Relaxed structures: Ta2VO6

In Ta2VO6, one V atom in 4 was replaced by Mn, Cu or Sn. All runs used one cell of 36 atoms, in which the atoms and the lattice relaxed.

Mn substituting for V in Ta2VO6 (P42/mnm), 1 in 4, spin-polarized, not the ground state, relaxed in r2SCAN:
{"group": "Immm", "cell": {"a": 6.746, "b": 6.751, "c": 18.311}, "sites": [["Mn", "2a", 0, 0, 0], ["O", "4g", 0, 0.313, 0], ["O", "4h", 0, 0.3124, 0.5], ["O", "8l", 0, 0.295, 0.3373], ["O", "8l", 0, 0.2962, 0.1625], ["O", "8m", 0.1887, 0, 0.2511], ["O", "8m", 0.2042, 0, 0.4131], ["O", "8m", 0.2057, 0, 0.0909], ["Ta", "4i", 0, 0, 0.1673], ["Ta", "4i", 0, 0, 0.3358], ["Ta", "4j", 0, 0.5, 0.0846], ["Ta", "4j", 0, 0.5, 0.4148], ["V", "2c", 0, 0, 0.5], ["V", "4j", 0, 0.5, 0.2501]]}

Mn substituting for V in Ta2VO6 (P42/mnm), 1 in 4, spin-polarized, not the ground state, relaxed in PBEsol:
{"group": "Immm", "cell": {"a": 6.726, "b": 6.731, "c": 18.104}, "sites": [["Mn", "2a", 0, 0, 0], ["O", "4g", 0, 0.3099, 0], ["O", "4h", 0, 0.3083, 0.5], ["O", "8l", 0, 0.2961, 0.3348], ["O", "8l", 0, 0.2981, 0.1647], ["O", "8m", 0.1932, 0, 0.2516], ["O", "8m", 0.203, 0, 0.4155], ["O", "8m", 0.2047, 0, 0.0901], ["Ta", "4i", 0, 0, 0.1677], ["Ta", "4i", 0, 0, 0.3364], ["Ta", "4j", 0, 0.5, 0.0848], ["Ta", "4j", 0, 0.5, 0.4145], ["V", "2c", 0, 0, 0.5], ["V", "4j", 0, 0.5, 0.2505]]}

Mn substituting for V in Ta2VO6 (P42/mnm), 1 in 4, spin-polarized, not the ground state, relaxed in r2SCAN+rVV10:
{"group": "Immm", "cell": {"a": 6.725, "b": 6.73, "c": 18.28}, "sites": [["Mn", "2a", 0, 0, 0], ["O", "4g", 0, 0.3122, 0], ["O", "4h", 0, 0.3117, 0.5], ["O", "8l", 0, 0.2952, 0.337], ["O", "8l", 0, 0.2964, 0.1627], ["O", "8m", 0.1894, 0, 0.2511], ["O", "8m", 0.2041, 0, 0.4133], ["O", "8m", 0.2054, 0, 0.0906], ["Ta", "4i", 0, 0, 0.1674], ["Ta", "4i", 0, 0, 0.3357], ["Ta", "4j", 0, 0.5, 0.0846], ["Ta", "4j", 0, 0.5, 0.4149], ["V", "2c", 0, 0, 0.5], ["V", "4j", 0, 0.5, 0.2501]]}

Cu substituting for V in Ta2VO6 (P42/mnm), 1 in 4, spin-polarized, not the ground state, relaxed in r2SCAN:
{"group": "Immm", "cell": {"a": 6.717, "b": 6.738, "c": 18.264}, "sites": [["Cu", "2a", 0, 0, 0], ["O", "4e", 0.19, 0.5, 0.5], ["O", "4f", 0.1901, 0.5, 0], ["O", "8l", 0, 0.1906, 0.2509], ["O", "8l", 0, 0.2025, 0.4135], ["O", "8l", 0, 0.2099, 0.0923], ["O", "8m", 0.2016, 0.5, 0.3363], ["O", "8m", 0.2041, 0.5, 0.164], ["Ta", "4i", 0, 0, 0.1634], ["Ta", "4i", 0, 0, 0.3336], ["Ta", "4j", 0, 0.5, 0.0849], ["Ta", "4j", 0, 0.5, 0.4173], ["V", "2c", 0, 0, 0.5], ["V", "4j", 0, 0.5, 0.2501]]}

Cu substituting for V in Ta2VO6 (P42/mnm), 1 in 4, spin-polarized, not the ground state, relaxed in PBEsol:
{"group": "Immm", "cell": {"a": 6.712, "b": 6.734, "c": 18.041}, "sites": [["Cu", "2a", 0, 0, 0], ["O", "4e", 0.1921, 0.5, 0.5], ["O", "4f", 0.1932, 0.5, 0], ["O", "8l", 0, 0.1939, 0.2513], ["O", "8l", 0, 0.202, 0.4154], ["O", "8l", 0, 0.2098, 0.0917], ["O", "8m", 0.2008, 0.5, 0.3344], ["O", "8m", 0.2039, 0.5, 0.1659], ["Ta", "4i", 0, 0, 0.1636], ["Ta", "4i", 0, 0, 0.3343], ["Ta", "4j", 0, 0.5, 0.0854], ["Ta", "4j", 0, 0.5, 0.417], ["V", "2c", 0, 0, 0.5], ["V", "4j", 0, 0.5, 0.2497]]}

Cu substituting for V in Ta2VO6 (P42/mnm), 1 in 4, spin-polarized, not the ground state, relaxed in r2SCAN+rVV10:
{"group": "Immm", "cell": {"a": 6.697, "b": 6.717, "c": 18.234}, "sites": [["Cu", "2a", 0, 0, 0], ["O", "4e", 0.1909, 0.5, 0.5], ["O", "4f", 0.1908, 0.5, 0], ["O", "8l", 0, 0.1913, 0.2509], ["O", "8l", 0, 0.2025, 0.4136], ["O", "8l", 0, 0.2096, 0.0919], ["O", "8m", 0.2015, 0.5, 0.3361], ["O", "8m", 0.2039, 0.5, 0.1642], ["Ta", "4i", 0, 0, 0.1634], ["Ta", "4i", 0, 0, 0.3336], ["Ta", "4j", 0, 0.5, 0.0849], ["Ta", "4j", 0, 0.5, 0.4174], ["V", "2c", 0, 0, 0.5], ["V", "4j", 0, 0.5, 0.25]]}

Sn substituting for V in Ta2VO6 (P42/mnm), 1 in 4, spin-polarized, not the ground state, relaxed in r2SCAN:
{"group": "Immm", "cell": {"a": 6.772, "b": 6.817, "c": 18.561}, "sites": [["O", "4g", 0, 0.3243, 0], ["O", "4h", 0, 0.3166, 0.5], ["O", "8l", 0, 0.2933, 0.3375], ["O", "8l", 0, 0.2952, 0.1623], ["O", "8m", 0.1891, 0, 0.255], ["O", "8m", 0.2045, 0, 0.414], ["O", "8m", 0.2105, 0, 0.0999], ["Sn", "2a", 0, 0, 0], ["Ta", "4i", 0, 0, 0.1733], ["Ta", "4i", 0, 0, 0.3383], ["Ta", "4j", 0, 0.5, 0.086], ["Ta", "4j", 0, 0.5, 0.4134], ["V", "2c", 0, 0, 0.5], ["V", "4j", 0, 0.5, 0.2498]]}

Sn substituting for V in Ta2VO6 (P42/mnm), 1 in 4, spin-polarized, not the ground state, relaxed in PBEsol:
{"group": "Immm", "cell": {"a": 6.748, "b": 6.795, "c": 18.37}, "sites": [["O", "4g", 0, 0.3228, 0], ["O", "4h", 0, 0.3131, 0.5], ["O", "8l", 0, 0.2949, 0.3348], ["O", "8l", 0, 0.2969, 0.1646], ["O", "8m", 0.1943, 0, 0.256], ["O", "8m", 0.2031, 0, 0.4165], ["O", "8m", 0.2092, 0, 0.0998], ["Sn", "2a", 0, 0, 0], ["Ta", "4i", 0, 0, 0.1744], ["Ta", "4i", 0, 0, 0.3389], ["Ta", "4j", 0, 0.5, 0.0865], ["Ta", "4j", 0, 0.5, 0.413], ["V", "2c", 0, 0, 0.5], ["V", "4j", 0, 0.5, 0.2502]]}

Sn substituting for V in Ta2VO6 (P42/mnm), 1 in 4, spin-polarized, not the ground state, relaxed in r2SCAN+rVV10:
{"group": "Immm", "cell": {"a": 6.749, "b": 6.794, "c": 18.529}, "sites": [["O", "4g", 0, 0.3235, 0], ["O", "4h", 0, 0.3157, 0.5], ["O", "8l", 0, 0.2936, 0.3372], ["O", "8l", 0, 0.2953, 0.1626], ["O", "8m", 0.1901, 0, 0.2551], ["O", "8m", 0.2043, 0, 0.4144], ["O", "8m", 0.2098, 0, 0.0995], ["Sn", "2a", 0, 0, 0], ["Ta", "4i", 0, 0, 0.1735], ["Ta", "4i", 0, 0, 0.3383], ["Ta", "4j", 0, 0.5, 0.086], ["Ta", "4j", 0, 0.5, 0.4135], ["V", "2c", 0, 0, 0.5], ["V", "4j", 0, 0.5, 0.2499]]}
